GaAl4Sb5 (R3m)

The starting structure is that of AlSb (F-43m), with 1/5 of the Al replaced by Ga in one ordered arrangement.

PBEsol: plane-wave DFT (VASP), gave the structure
HSE06: hybrid DFT (VASP), at the PBEsol geometry
MACE-MPA-0: machine-learned potential, relaxed for itself

Computing times, on virtual CPUs of a shared server
Method | k-points | One run
PBEsol (VASP) | 6×6×6 | 2.7 min on 1 CPU
r2SCAN (VASP) | 6×6×6 | 15 min on 1 CPU
HSE06 (VASP) | 4×4×4 | 8.7 min on 16 CPUs
MACE-MPA-0 | n/a | under 1 s on 1 CPU
One run is the wall time to compute the 10-atom cell from scratch, at fixed geometry with those k-points, plus any analysis of its bands, orbitals and charges, which differs between methods.

Spin-orbit coupling is left out of the properties listed below, though the crystal holds Sb. The hardness isn't simulated, but is estimated as 0.151 times the shear modulus, by Teter's empirical rule. In tests on known covalent crystals, that was typically within 20% of the measured hardness, and at times 50% off. It leaves out the hardening of real samples by alloying, dopants and other defects.

Property | PBEsol | HSE06 | MACE-MPA-0
Band gap (eV) | 0.60 | 1.38 | n/a
Formation energy (eV/atom) | −0.108 | n/a | −0.168
Volume per atom (Å³) | 29.20 | n/a | 29.89
Bulk modulus (GPa) | 53 | n/a | 53
Vickers hardness estimate (GPa) | 4.4 | n/a | 3.8
Harmonic-mean electron mass (m_e) | 0.067 | n/a | n/a

In PBEsol the gap is direct; the valence edge is mainly Sb p; the conduction edge is mainly Ga s and Sb s.

At 0 K, PBEsol finds no imaginary vibration at the zone centre.

data_GaAl4Sb5
_symmetry_space_group_name_H-M 'R3m'
_symmetry_Int_Tables_number 160
_cell_length_a 4.357
_cell_length_b 4.357
_cell_length_c 53.268
_cell_angle_alpha 90
_cell_angle_beta 90
_cell_angle_gamma 120
loop_
_atom_site_label
_atom_site_fract_x
_atom_site_fract_y
_atom_site_fract_z
Al1 0 0 0.9998
Al2 0 0 0.3999
Al3 0 0 0.8001
Al4 0 0 0.2003
Ga1 0 0 0.6
Sb1 0 0 0.3498
Sb2 0 0 0.75
Sb3 0 0 0.1502
Sb4 0 0 0.5503
Sb5 0 0 0.9497